Relaxed structures: NbSi2

One point defect at a time was put into NbSi2: Si vacancy; Nb vacancy; H interstitial. The perfect cell has 27 atoms. Its lattice was held, and the atoms relaxed.

A neutral Si vacancy in NbSi2 (P3212), 27-atom cell, relaxed in r2SCAN (VASP) (doubtful: the result may have an error that comes from the set-up or the analysis):
{"group": "C2", "cell": {"a": 13.997, "b": 8.304, "c": 8.138, "beta": 123.87}, "sites": [["Nb", "2b", 0, 0.988, 0.5], ["Nb", "4c", 0.0301, 0.7533, 0.2272], ["Nb", "4c", 0.1373, 0.2509, 0.1075], ["Nb", "4c", 0.1699, 0.4982, 0.8398], ["Nb", "4c", 0.1993, 0.2514, 0.5592], ["Si", "2b", 0, 0.65, 0.5], ["Si", "4c", 0.0269, 0.0866, 0.2252], ["Si", "4c", 0.0314, 0.4187, 0.2354], ["Si", "4c", 0.1322, 0.9238, 0.1001], ["Si", "4c", 0.14, 0.5782, 0.1174], ["Si", "4c", 0.1619, 0.1626, 0.8234], ["Si", "4c", 0.1672, 0.8396, 0.8349], ["Si", "4c", 0.1883, 0.5762, 0.5489], ["Si", "4c", 0.1998, 0.9212, 0.567]]}

A neutral H interstitial in NbSi2 (P3212), 27-atom cell, relaxed in r2SCAN (VASP):
28
Lattice="4.7943 0 6.5754 -2.3971 4.152 6.5754 -2.3971 -4.152 6.5754" pbc="T T T"
Si -0.012 -1.349 3.287
Si -0.02 1.196 3.335
Nb -1.21 -2.069 5.487
Si 1.132 -0.654 5.48
Si -1.183 0.683 5.48
Si -1.258 -3.522 7.646
Si -1.045 -0.581 7.624
Nb 1.182 -2.067 7.675
Si 3.647 -0.664 7.67
Si 1.162 0.685 7.672
Nb -1.207 2.076 7.671
H -2.155 -1.524 8.767
Nb -0.016 -4.142 9.859
Si 0.024 -1.302 9.889
Nb -2.401 0.018 9.855
Nb 2.393 0.007 9.863
Si 0.001 1.326 9.865
Nb -1.211 -2.07 12.047
Si -3.666 -0.656 12.046
Si 1.247 -3.488 12.053
Si 1.132 -0.649 12.064
Si -1.15 0.664 12.057
Nb 1.182 2.086 12.055
Si -1.156 -0.651 14.242
Si 1.105 0.672 14.244
Nb 1.181 -2.081 14.254
Si -0.03 -1.293 16.441
Si -0.014 1.327 16.444

A neutral H interstitial in NbSi2 (P3212), 27-atom cell, relaxed in PBEsol (Quantum ESPRESSO):
28
Lattice="4.7691 0 6.5649 -2.3845 4.1301 6.5649 -2.3845 -4.1301 6.5649" pbc="T T T"
Si -0.013 -1.351 3.282
Si -0.022 1.193 3.335
Nb -1.206 -2.056 5.477
Si 1.133 -0.654 5.471
Si -1.188 0.686 5.471
Si -1.243 -3.492 7.636
Si -1.045 -0.577 7.606
Nb 1.176 -2.056 7.663
Si 3.62 -0.663 7.658
Si 1.164 0.687 7.66
Nb -1.2 2.068 7.66
H -2.129 -1.524 8.753
Nb -0.016 -4.121 9.844
Nb -2.39 0.015 9.838
Nb 2.378 0.006 9.847
Si 0 1.327 9.848
Si 0.018 -1.308 9.87
Si 1.232 -3.464 12.034
Nb -1.206 -2.058 12.03
Si -3.64 -0.654 12.028
Si 1.131 -0.651 12.043
Si -1.153 0.665 12.038
Nb 1.175 2.075 12.036
Nb 1.177 -2.068 14.233
Si -1.156 -0.651 14.22
Si 1.11 0.672 14.221
Si -0.027 -1.298 16.415
Si -0.014 1.327 16.416
